Computed properties of YPdRhGe2 (I-4m2)

YPdRhGe2 was built from CaPdRhGe2 (I-4m2) by replacing Ca by Y.

Our DFT code relaxed the cell in r2SCAN, with our DFT code's soft PAW datasets, plane waves to 500 eV, Gaussian smearing of 0.1 eV. A copy was also relaxed with the hybrid HSE06 (our DFT code).

Computing times, on virtual CPUs of a shared AMD EPYC server
Method | k-points | One run
r2SCAN (our DFT code) | 10×10×10 | 67 s on 1 CPU
LAK (VASP) | 10×10×10 | not given
MS-B86bl (VASP) | 10×10×10 | not given
HSE06 (our DFT code) | 8×8×8 | 56 s on 6 CPUs
One run is the wall time to compute the 5-atom cell from scratch, at fixed geometry with those k-points, plus any analysis of its bands, orbitals and charges, which differs between methods.

The plasma energy is the unscreened one, from the bands' slopes on the Fermi surface, which was sampled on a fine grid of its own, and not on the k-mesh. It is not the plasmon's energy, which is shifted by transitions between bands. Among metals that have been measured, Drude fits to optical data mostly come within 10% of such values for simple and noble metals. They are up to about 40% lower for transition metals and their compounds, and lower still for strongly correlated ones. The mean over directions is a root mean square, and can be far from the value in any one direction: here the values in the basal plane and along c differ by a factor of up to 1.6. The resistivity is only the part that phonons cause in a perfect, ordered crystal, by the Boltzmann equation with harmonic phonons and no thermal expansion. In tests, half of 74 compounds measured 1.1 to 2 times r2SCAN's value, or 1.2 to 2.1 times PBEsol's, in part from their defects. A quarter measured more, carbides often several times as much, and a few about a third less than was computed. The mean over directions is the inverse of the mean conductivity, and is near a polycrystal's value. HSE06 tends to make a metal's bands too wide and its moments too large, so a GGA is often nearer to measurement.

The crystal is tetragonal (I-4m2). Its primitive cell in extended XYZ format, in Å:
5
Lattice="-4.1471 0 0 0 4.1471 0 2.0736 -2.0736 -5.1527" pbc="T T T"
Y 0 0 0
Ge -2.074 2.074 -1.224
Ge 0 0 -3.929
Rh 0 2.074 -2.576
Pd -2.074 0 -2.576

Method | Formation energy (eV/atom) | Volume per atom (Å³) | Resistivity from phonons at 300 K (mean over directions), in μΩ cm | Drude plasma energy (mean over directions), in eV
r2SCAN | −0.867 | 17.72 | 33.7 | 3.75
HSE06 | −0.980 | 17.63 | n/a | n/a

It has no band gap in r2SCAN. It has none in HSE06 either.

At 0 K, r2SCAN finds no imaginary vibration in a supercell of 320 atoms.